HfTi2S3 (P-62c)

HfTi2S3 was built from TiS (P-6m2) by replacing 33.3% of the Ti by Hf in an ordered pattern.

Our DFT code relaxed the cell in r2SCAN, with our DFT code's soft PAW datasets, plane waves to 500 eV, Gaussian smearing of 0.1 eV. A copy was also relaxed with the hybrid HSE06 (our DFT code) and PBEsol (our DFT code).

Computing times, on virtual CPUs of a shared Intel Xeon server
Method | k-points | One run
r2SCAN (our DFT code) | 6×6×5 | 81 s on 1 CPU
PBEsol (our DFT code) | 6×6×5 | 43 s on 1 CPU
SCAN (VASP) | 6×6×5 | not given
mBEEF (VASP) | 6×6×5 | not given
HSE06 (our DFT code) | 6×6×5 | 66 s on 6 CPUs
One run is the wall time to compute the 12-atom cell from scratch, at fixed geometry with those k-points, plus any analysis of its bands, orbitals and charges, which differs between methods.

The formation energy's elemental references include the S8 molecule. HSE06 tends to make a metal's bands too wide and its moments too large, so a GGA is often nearer to measurement. The density of states is a broadened average over interpolated bands, and can be 20% or more from the value at the Fermi level itself.

The crystal is hexagonal (P-62c). Its primitive cell in POSCAR format:
HfTi2S3
1.0
0 5.7527 0
-4.982 -2.8764 0
0 0 6.5768
S Hf Ti
6 2 4
Direct
0.3333 0.9948 0.25
0.3333 0.9948 0.75
0.6615 0.6667 0.25
0.6615 0.6667 0.75
0.0052 0.3385 0.25
0.0052 0.3385 0.75
0 0 0
0.6667 0.3333 0.5
0 0 0.5
0.3333 0.6667 0
0.3333 0.6667 0.5
0.6667 0.3333 0

Property | r2SCAN | HSE06 | PBEsol
Formation energy (eV/atom) | −1.676 | −1.638 | −1.642
Volume per atom (Å³) | 15.71 | 15.45 | 15.19
Bulk modulus (GPa) | n/a | 157 | 157
Density of states within 0.4 eV of E_F (states/eV per atom) | 0.21 | 0.11 | 0.26
Shear modulus (GPa) | n/a | 107 | 106
Debye temperature from elasticity (K) | n/a | 532 | 526

It has no band gap in r2SCAN, and the states at the Fermi level are mainly Ti d and Hf d. It has none in HSE06 either.

At 0 K, r2SCAN finds no imaginary vibration at the zone centre. Its r2SCAN energy of mixing from TiS and HfS in the P-6m2 structure is +13 meV/atom.